Relaxed structures: Li2GeO3

In Li2GeO3, one O atom in 18 (4-fold site) was replaced by N, F or Cl. All runs used one cell of 36 atoms, in which the atoms and the lattice relaxed.

N substituting for O (4-fold site) in Li2GeO3 (Cmc21), 1 in 18, spin-polarized, relaxed in r2SCAN:
36
Lattice="-4.8542 0.005 -5.4841 -4.8223 -4.7986 2.7179 -4.8548 4.8436 2.7382" pbc="T T T"
O -4.236 -0.017 -4.746
O -6.807 1.496 -3.756
O -6.841 -1.445 -3.719
Li -7.309 1.73 -1.892
Li -7.223 -1.726 -1.849
N -9.288 -1.447 -1.834
O -4.425 -1.458 -1.738
O -4.413 1.481 -1.742
O -9.242 1.561 -1.746
O -6.809 -3.359 -0.99
Ge -4.864 0.017 -0.974
Ge -9.707 0.08 -1.007
O -6.83 3.359 -0.995
Li -9.669 -3.196 -0.88
Li -9.752 3.18 -0.866
O -6.665 0.028 -0.742
O -1.809 -0.013 -0.724
O -11.51 0.065 -0.748
O -4.23 0.021 0.73
O -9.099 0.104 0.728
Li -7.317 -3.111 0.844
Li -7.334 3.149 0.863
O -4.399 -3.344 0.965
Ge -12.111 0.028 0.963
Ge -7.306 0.045 0.966
Ge -2.431 0.015 0.984
O -4.41 3.364 0.997
O -6.879 -1.451 1.691
O -6.825 1.5 1.742
Li -9.716 -1.651 1.848
Li -4.955 -1.684 1.759
Li -9.738 1.709 1.856
Li -4.903 1.721 1.878
Li -7.303 -1.655 3.565
Li -7.333 1.741 3.599
Ge -9.686 0.034 4.48

N substituting for O (4-fold site) in Li2GeO3 (Cmc21), 1 in 18, spin-polarized, relaxed in PBE:
36
Lattice="-4.9353 0.0064 -5.5626 -4.9004 -4.8512 2.7558 -4.9339 4.8958 2.7744" pbc="T T T"
O -4.299 -0.015 -4.809
O -6.956 -1.463 -3.774
O -6.919 1.516 -3.81
Li -7.351 -1.745 -1.883
N -9.446 -1.465 -1.865
Li -7.44 1.751 -1.926
O -4.495 -1.476 -1.763
O -4.485 1.5 -1.767
O -9.394 1.58 -1.773
O -6.921 -3.389 -1.008
Ge -4.934 0.017 -0.987
Ge -9.858 0.076 -1.024
O -6.942 3.395 -1.013
Li -9.834 -3.229 -0.888
Li -9.919 3.214 -0.875
O -6.765 0.027 -0.758
O -11.692 0.067 -0.765
O -1.83 -0.014 -0.737
O -4.29 0.022 0.742
O -9.239 0.103 0.739
Li -7.446 -3.141 0.846
Li -7.463 3.183 0.866
O -4.47 -3.377 0.98
Ge -12.302 0.03 0.97
Ge -7.418 0.045 0.975
Ge -2.463 0.015 0.995
O -4.48 3.398 1.012
O -6.988 -1.468 1.714
Li -5.042 -1.701 1.794
O -6.937 1.52 1.761
Li -9.886 -1.669 1.879
Li -9.903 1.724 1.883
Li -4.994 1.74 1.91
Li -7.428 -1.674 3.608
Li -7.462 1.758 3.641
Ge -9.835 0.034 4.544

F substituting for O (4-fold site) in Li2GeO3 (Cmc21), 1 in 18, spin-polarized, relaxed in r2SCAN:
36
Lattice="-4.8428 0.0061 -5.421 -4.8578 -4.8012 2.7293 -4.9135 4.8817 2.7691" pbc="T T T"
O -4.249 -0.01 -4.67
O -6.822 -1.421 -3.687
O -6.851 1.528 -3.672
F -9.068 -1.918 -1.904
Li -7.225 -1.731 -1.84
Li -7.366 1.771 -1.813
O -4.437 -1.436 -1.694
O -4.439 1.509 -1.682
O -9.299 1.644 -1.654
Ge -9.808 0.135 -0.96
O -6.811 -3.348 -0.903
Ge -4.892 0.034 -0.926
O -6.89 3.412 -0.936
Li -9.776 -3.2 -0.808
Li -9.815 3.257 -0.79
O -6.694 0.025 -0.689
O -1.818 0.033 -0.718
O -11.638 0.174 -0.647
O -4.252 0.029 0.776
O -9.132 0.057 0.775
Li -7.349 -3.082 0.918
Li -7.404 3.197 0.914
O -4.42 -3.343 0.968
Ge -2.446 0.043 0.988
Ge -7.336 0.055 1.02
O -4.48 3.415 1.036
Ge -12.215 0.096 1.067
Li -4.925 -1.714 1.812
O -6.855 -1.408 1.793
O -6.89 1.536 1.768
Li -9.824 -1.616 1.904
Li -9.804 1.748 1.91
Li -4.967 1.776 1.905
Li -7.42 -1.616 3.631
Li -7.417 1.793 3.63
Ge -9.784 0.087 4.528

F substituting for O (4-fold site) in Li2GeO3 (Cmc21), 1 in 18, spin-polarized, relaxed in PBE:
36
Lattice="-4.9327 0.0027 -5.5093 -4.9449 -4.8458 2.7679 -4.9971 4.9239 2.8105" pbc="T T T"
O -4.328 -0.014 -4.744
O -6.946 -1.448 -3.752
O -6.967 1.538 -3.74
F -9.251 -1.87 -1.924
Li -7.36 -1.741 -1.882
Li -7.502 1.78 -1.857
O -4.52 -1.457 -1.725
O -4.517 1.525 -1.714
O -9.454 1.64 -1.695
Ge -9.97 0.123 -0.96
O -7.015 3.435 -0.954
O -6.949 -3.376 -0.935
Ge -4.97 0.032 -0.943
Li -9.955 -3.227 -0.83
Li -9.996 3.273 -0.807
O -6.801 0.023 -0.701
O -1.842 0.027 -0.736
O -11.85 0.157 -0.671
O -4.314 0.025 0.784
O -9.276 0.056 0.809
Li -7.489 -3.115 0.917
Li -7.547 3.22 0.917
O -4.503 -3.371 0.985
Ge -2.478 0.039 0.996
Ge -7.451 0.055 1.037
Ge -12.432 0.087 1.067
O -4.554 3.435 1.05
Li -5.021 -1.727 1.835
O -6.967 -1.429 1.816
O -7.001 1.555 1.794
Li -10.009 -1.632 1.936
Li -9.997 1.758 1.947
Li -5.062 1.79 1.94
Li -7.559 -1.636 3.673
Li -7.556 1.8 3.674
Ge -9.949 0.078 4.596

Cl substituting for O (4-fold site) in Li2GeO3 (Cmc21), 1 in 18, spin-polarized, relaxed in r2SCAN:
36
Lattice="-4.8998 0.0042 -5.4747 -4.9354 -4.854 2.7729 -4.9993 4.948 2.8224" pbc="T T T"
O -4.3 -0.017 -4.707
O -6.793 -1.449 -3.794
O -7.001 1.495 -3.684
Cl -9.06 -1.867 -1.884
Li -6.779 -1.787 -1.87
Li -7.518 1.795 -1.812
O -4.626 -1.444 -1.694
O -4.495 1.513 -1.649
O -9.428 1.705 -1.628
Ge -4.959 0.052 -0.88
Ge -10.034 0.232 -0.923
O -7.034 3.463 -0.938
O -6.816 -3.456 -0.841
Li -9.889 3.332 -0.83
Li -10.055 -3.43 -0.657
O -1.833 0.054 -0.712
O -6.749 0.097 -0.634
O -11.887 0.286 -0.577
O -4.279 -0.048 0.786
O -9.274 0.125 0.797
Li -7.498 -3.104 0.92
Li -7.553 3.236 0.935
O -4.501 -3.411 0.982
Ge -2.471 0.006 0.996
Ge -7.483 0.094 1.037
Ge -12.415 0.123 1.132
O -4.583 3.474 1.089
Li -5.154 -1.734 1.578
O -7.032 -1.398 1.785
O -7.037 1.567 1.821
Li -10.008 -1.61 1.964
Li -9.9 1.68 1.972
Li -5.103 1.858 2.007
Li -7.577 -1.654 3.669
Li -7.578 1.831 3.719
Ge -9.954 0.101 4.632

Cl substituting for O (4-fold site) in Li2GeO3 (Cmc21), 1 in 18, spin-polarized, relaxed in PBE:
36
Lattice="-5.0137 -0.0067 -5.5887 -5.0261 -4.8961 2.7995 -5.069 4.9683 2.8495" pbc="T T T"
O -4.409 -0.023 -4.806
O -6.957 -1.488 -3.879
O -7.137 1.486 -3.78
Cl -9.304 -1.824 -1.955
Li -6.966 -1.784 -1.932
Li -7.662 1.785 -1.882
O -4.72 -1.472 -1.753
O -4.582 1.52 -1.712
O -9.597 1.676 -1.71
O -7.164 3.465 -0.983
O -6.989 -3.477 -0.937
Ge -5.043 0.041 -0.922
Ge -10.19 0.225 -0.898
Li -10.089 3.325 -0.888
Li -10.257 -3.469 -0.717
O -1.86 0.042 -0.74
O -6.862 0.08 -0.661
O -12.128 0.195 -0.677
O -4.342 -0.056 0.766
Li -7.646 -3.142 0.881
O -9.398 0.12 0.857
Li -7.682 3.237 0.912
O -4.594 -3.436 0.979
Ge -2.506 -0.003 0.993
Ge -12.649 0.083 1.068
Ge -7.578 0.084 1.056
O -4.647 3.472 1.086
Li -5.24 -1.749 1.573
O -7.126 -1.439 1.792
O -7.114 1.577 1.835
Li -10.196 -1.637 1.972
Li -10.109 1.67 1.98
Li -5.18 1.857 2.029
Li -7.706 -1.682 3.695
Li -7.704 1.81 3.742
Ge -10.109 0.074 4.668
